Relaxed structures: CsPbBr3

In CsPbBr3, every Br atom was replaced by Cl or I. Each began in the structure of CsPbBr3, and the atoms and the lattice relaxed within its symmetry.

CsPbCl3 (Pnma), relaxed in LDA (VASP):
{"group": "Pnma", "cell": {"a": 8.938, "b": 4.341, "c": 15.572}, "sites": [["Cl", "4c", 0.0283, 0.25, 0.8845], ["Cl", "4c", 0.1598, 0.25, 0.4985], ["Cl", "4c", 0.1911, 0.75, 0.7141], ["Cs", "4c", 0.0921, 0.75, 0.3281], ["Pb", "4c", 0.166, 0.25, 0.0627]]}

CsPbI3 (Pnma), relaxed in LDA (VASP):
{"group": "Pnma", "cell": {"a": 10.174, "b": 4.691, "c": 17.261}, "sites": [["Cs", "4c", 0.0831, 0.75, 0.3282], ["I", "4c", 0.0349, 0.25, 0.8845], ["I", "4c", 0.1573, 0.25, 0.4978], ["I", "4c", 0.1979, 0.75, 0.7168], ["Pb", "4c", 0.1608, 0.25, 0.0608]]}

CsPbCl3 (Pnma), held on the lattice of CsPbBr3, relaxed in LDA (VASP):
{"group": "Pnma", "cell": {"a": 9.435, "b": 4.476, "c": 16.24}, "sites": [["Cl", "4c", 0.0133, 0.25, 0.8939], ["Cl", "4c", 0.1635, 0.25, 0.4977], ["Cl", "4c", 0.2031, 0.75, 0.7079], ["Cs", "4c", 0.0813, 0.75, 0.3241], ["Pb", "4c", 0.1708, 0.25, 0.0577]]}
